Relaxed structures: Li9NS3

In Li9NS3, every S atom was replaced by Se or Te. Each began in the structure of Li9NS3, and the atoms and the lattice relaxed within its symmetry.

Li9NS3 (Pm-3m), relaxed in PBEsol (Quantum ESPRESSO):
{"group": "Pm-3m", "cell": {"a": 5.455}, "sites": [["Li", "1a", 0, 0, 0], ["Li", "8g", 0.283, 0.283, 0.283], ["N", "1b", 0.5, 0.5, 0.5], ["S", "3d", 0, 0, 0.5]]}

Li9NS3 (Pm-3m), relaxed in AM05 (VASP):
{"group": "Pm-3m", "cell": {"a": 5.493}, "sites": [["Li", "1a", 0, 0, 0], ["Li", "8g", 0.2832, 0.2832, 0.2832], ["N", "1b", 0.5, 0.5, 0.5], ["S", "3d", 0, 0, 0.5]]}

Li9NTe3 (Pm-3m), relaxed in AM05 (VASP):
{"group": "Pm-3m", "cell": {"a": 6.07}, "sites": [["Li", "1a", 0, 0, 0], ["Li", "8g", 0.2964, 0.2964, 0.2964], ["N", "1b", 0.5, 0.5, 0.5], ["Te", "3d", 0, 0, 0.5]]}

Li9NSe3 (Pm-3m), held on the lattice of Li9NS3, relaxed in PBEsol (Quantum ESPRESSO):
{"group": "Pm-3m", "cell": {"a": 5.455}, "sites": [["Li", "1a", 0, 0, 0], ["Li", "8g", 0.2868, 0.2868, 0.2868], ["N", "1b", 0.5, 0.5, 0.5], ["Se", "3d", 0, 0, 0.5]]}
